Relaxed structures: HfO2

The amount of H in HfO2 was varied, by putting it in place of one O atom (4-fold site) in cells of 24 and 12 atoms. In each cell the atoms and the lattice relaxed.

H substituting for O (4-fold site) in HfO2 (Pca21), 6.25% H, spin-polarized, relaxed in HSE06 (doubtful: the result may have an error that comes from the set-up or the analysis):
24
Lattice="-0.0596 5.0724 -5.0551 0.0286 -5.0206 -5.0038 -5.2881 5.0925 -0.0417" pbc="T T T"
O -1.292 0.248 -8.803
O -1.959 2.934 -8.245
Hf -0.204 -1.104 -7.589
Hf -2.887 1.245 -7.504
O -1.44 0.252 -6.274
O -4.09 4.903 -6.348
O -3.375 7.24 -5.778
O -0.678 -2.102 -5.742
O -3.353 2.166 -5.71
O -0.711 2.968 -5.711
Hf -5.172 1.305 -5.053
Hf -5.147 6.324 -5.079
Hf -2.405 -1.167 -4.997
Hf -2.524 3.927 -5.033
O -3.886 -0.109 -3.904
O -1.237 0.239 -3.757
O -3.932 4.903 -3.77
O -4.59 7.357 -3.336
O -4.576 2.234 -3.213
O -1.961 2.904 -3.248
Hf -2.833 1.211 -2.557
Hf -0.174 -1.123 -2.472
H -3.877 4.658 -1.315
O -1.426 0.204 -1.241

H substituting for O (4-fold site) in HfO2 (Pca21), 6.25% H, spin-polarized, relaxed in PBEsol:
24
Lattice="-0.0501 5.0526 -5.0417 0.0213 -5.0011 -4.9907 -5.2618 5.0642 -0.0404" pbc="T T T"
O -3.92 4.917 -8.918
O -1.285 0.253 -8.78
O -1.952 2.928 -8.225
Hf -0.201 -1.103 -7.571
Hf -2.862 1.235 -7.497
O -1.433 0.242 -6.258
O -4.057 4.865 -6.317
O -3.354 7.218 -5.773
O -0.663 -2.103 -5.72
O -3.319 2.14 -5.693
O -0.699 2.951 -5.697
Hf -5.125 1.263 -5.055
Hf -5.114 6.283 -5.069
Hf -2.39 -1.168 -4.992
Hf -2.506 3.907 -5.027
O -1.23 0.245 -3.746
O -3.905 4.856 -3.745
O -4.565 7.304 -3.322
O -4.56 2.203 -3.211
O -1.951 2.894 -3.231
Hf -2.818 1.196 -2.558
Hf -0.178 -1.129 -2.478
H -3.957 4.76 -1.274
O -1.409 0.206 -1.239

H substituting for O (4-fold site) in HfO2 (Pca21), 6.25% H, spin-polarized, relaxed in r2SCAN (doubtful: the result may have an error that comes from the set-up or the analysis):
24
Lattice="-0.0573 5.0703 -5.0526 0.0302 -5.0172 -5.0001 -5.2891 5.0894 -0.0402" pbc="T T T"
O -1.291 0.256 -8.799
O -1.963 2.939 -8.233
Hf -0.2 -1.101 -7.59
Hf -2.883 1.246 -7.501
O -1.436 0.259 -6.273
O -4.085 4.892 -6.344
O -3.367 7.231 -5.767
O -0.669 -2.096 -5.732
O -3.345 2.161 -5.7
O -0.704 2.971 -5.7
Hf -5.171 1.304 -5.053
Hf -5.145 6.319 -5.079
Hf -2.404 -1.163 -5.001
Hf -2.525 3.928 -5.035
O -3.887 -0.116 -3.902
O -1.236 0.246 -3.756
O -3.932 4.895 -3.767
O -4.597 7.347 -3.325
O -4.582 2.228 -3.201
O -1.967 2.907 -3.237
Hf -2.832 1.209 -2.56
Hf -0.173 -1.122 -2.472
H -3.876 4.646 -1.317
O -1.424 0.211 -1.243

H substituting for O (4-fold site) in HfO2 (Pca21), 12.5% H, spin-polarized, relaxed in HSE06 (doubtful: the result may have an error that comes from the set-up or the analysis):
12
Lattice="-0.1194 5.0667 -0.0492 0.0374 -0.0493 5.0005 5.2432 -0.1248 0.0391" pbc="T T T"
Hf 0.028 1.313 0.02
Hf 2.711 3.791 0.047
O 1.21 4.88 1.096
O 3.968 0.098 1.329
O 0.686 2.259 1.771
O 3.291 2.76 1.795
Hf 2.353 1.09 2.531
Hf 4.979 3.827 2.502
H 1.427 4.419 3.559
O 3.813 0.098 3.837
O 1.92 1.979 4.344
O 4.561 2.869 4.337

H substituting for O (4-fold site) in HfO2 (Pca21), 12.5% H, spin-polarized, relaxed in PBEsol (doubtful: the result may have an error that comes from the set-up or the analysis):
12
Lattice="-0.1086 5.0428 -0.0481 0.0324 -0.0482 4.9844 5.2278 -0.1134 0.0338" pbc="T T T"
Hf 0.052 1.283 0.002
Hf 2.72 3.778 0.026
O 1.22 4.832 1.106
O 3.961 0.112 1.31
O 0.676 2.22 1.771
O 3.27 2.766 1.792
Hf 2.357 1.08 2.507
Hf 4.967 3.806 2.475
H 1.356 4.504 3.608
O 3.814 0.105 3.807
O 1.93 1.967 4.326
O 4.568 2.86 4.324

H substituting for O (4-fold site) in HfO2 (Pca21), 12.5% H, spin-polarized, relaxed in r2SCAN (doubtful: the result may have an error that comes from the set-up or the analysis):
12
Lattice="-0.1188 5.0634 -0.0502 0.0327 -0.0504 4.9954 5.2457 -0.1241 0.0341" pbc="T T T"
Hf 0.03 1.31 0.013
Hf 2.713 3.793 0.034
O 1.21 4.868 1.092
O 3.97 0.105 1.319
O 0.674 2.248 1.779
O 3.28 2.767 1.799
Hf 2.354 1.088 2.522
Hf 4.98 3.826 2.49
H 1.424 4.412 3.555
O 3.814 0.104 3.822
O 1.925 1.971 4.344
O 4.566 2.871 4.334
